Relaxed structures: Au2S

In Au2S, every Au atom was replaced by Ag or Hg. Each began in the structure of Au2S, and the atoms and the lattice relaxed within its symmetry.

Au2S (Pn-3m), relaxed in WC (SIESTA):
{"group": "Pn-3m", "origin": 2, "cell": {"a": 5.263}, "sites": [["Au", "4c", 0, 0, 0.5], ["S", "2a", 0.25, 0.25, 0.25]]}

Ag2S (Pn-3m), relaxed in WC (SIESTA):
{"group": "Pn-3m", "origin": 2, "cell": {"a": 5.323}, "sites": [["Ag", "4c", 0, 0, 0.5], ["S", "2a", 0.25, 0.25, 0.25]]}

Hg2S (Pn-3m), unstable to distortion according to a learned potential, relaxed in r2SCAN (VASP):
{"group": "Pn-3m", "origin": 2, "cell": {"a": 6.062}, "sites": [["Hg", "4c", 0, 0, 0.5], ["S", "2a", 0.25, 0.25, 0.25]]}

Hg2S (Pn-3m), unstable to distortion according to a learned potential, relaxed in PBEsol (Quantum ESPRESSO):
{"group": "Pn-3m", "origin": 2, "cell": {"a": 5.957}, "sites": [["Hg", "4c", 0, 0, 0.5], ["S", "2a", 0.25, 0.25, 0.25]]}

Hg2S (Pn-3m), unstable to distortion according to a learned potential, relaxed in PBE (GPAW):
{"group": "Pn-3m", "origin": 2, "cell": {"a": 6.17}, "sites": [["Hg", "4c", 0, 0, 0.5], ["S", "2a", 0.25, 0.25, 0.25]]}
